Relaxed structures: CoPtGeSi

Films of CoPtGeSi with (100) faces were cut to different thicknesses. Each has the bulk's composition, and bare surfaces. Indices refer to the conventional cell of the ordered crystal (P21). The in-plane lattice was held at the bulk's, and all atoms relaxed.

The (100) surface of CoPtGeSi (P21), 4.8 Å film, relaxed in PBE (GPAW):
8
Lattice="4.5979 0 0 0 5.0066 0 0 0 16.2464" pbc="T T F"
Ge 3.943 2.353 6.54
Pt 2.939 4.973 6.788
Si 0.66 4.659 7.308
Co 1.654 2.512 7.412
Co 3.953 3.318 8.835
Si 2.959 1.17 8.938
Pt 0.64 0.856 9.458
Ge 1.644 3.476 9.706

The (100) surface of CoPtGeSi (P21), 9.6 Å film, relaxed in PBE (GPAW):
16
Lattice="4.5979 0 0 0 5.0066 0 0 0 21.0546" pbc="T T F"
Ge 3.92 2.604 6.527
Pt 2.935 0.109 6.789
Si 0.656 4.983 7.354
Co 1.618 2.649 7.539
Si 3.017 1.334 8.851
Co 3.944 3.581 8.941
Pt 0.657 1.094 9.695
Ge 1.644 3.659 9.711
Ge 3.943 2.993 11.343
Pt 2.956 0.551 11.359
Co 1.645 3.07 12.113
Si 0.718 0.311 12.204
Co 3.917 4.003 13.516
Si 2.955 1.669 13.7
Pt 0.637 1.536 14.266
Ge 1.621 4.047 14.528
